Relaxed structures: MgTe

Biaxial strain was applied to MgTe in the (10-10) plane. Positive strain is tensile. The atoms and the rest of the lattice relaxed, so that the only stress is the imposed one.

MgTe (P63mc), -3% biaxial strain in the (10-10) plane, relaxed in PBE (VASP):
{"group": "Cmc2_1", "cell": {"a": 4.469, "b": 8.224, "c": 7.274}, "sites": [["Mg", "4a", 0, 0.3318, 0.0064], ["Te", "4a", 0, 0.3427, 0.6236]]}

MgTe (P63mc), -1.5% biaxial strain in the (10-10) plane, relaxed in PBE (VASP):
{"group": "Cmc2_1", "cell": {"a": 4.538, "b": 8.101, "c": 7.387}, "sites": [["Mg", "4a", 0, 0.3326, 0.0047], ["Te", "4a", 0, 0.338, 0.6253]]}

MgTe (P63mc), +1.5% biaxial strain in the (10-10) plane, relaxed in PBE (VASP):
{"group": "Cmc2_1", "cell": {"a": 4.676, "b": 7.864, "c": 7.611}, "sites": [["Mg", "4a", 0, 0.3338, 0.4981], ["Te", "4a", 0, 0.3289, 0.8719]]}

MgTe (P63mc), +3% biaxial strain in the (10-10) plane, relaxed in PBE (VASP):
{"group": "Cmc2_1", "cell": {"a": 4.745, "b": 7.754, "c": 7.724}, "sites": [["Mg", "4a", 0, 0.3342, 0.4993], ["Te", "4a", 0, 0.3246, 0.8707]]}

MgTe (P63mc), +3% biaxial strain in the (10-10) plane, other dimensions held, relaxed in PBE (VASP):
{"group": "Cmc2_1", "cell": {"a": 4.745, "b": 7.98, "c": 7.724}, "sites": [["Mg", "4a", 0, 0.3336, 0.498], ["Te", "4a", 0, 0.3295, 0.872]]}
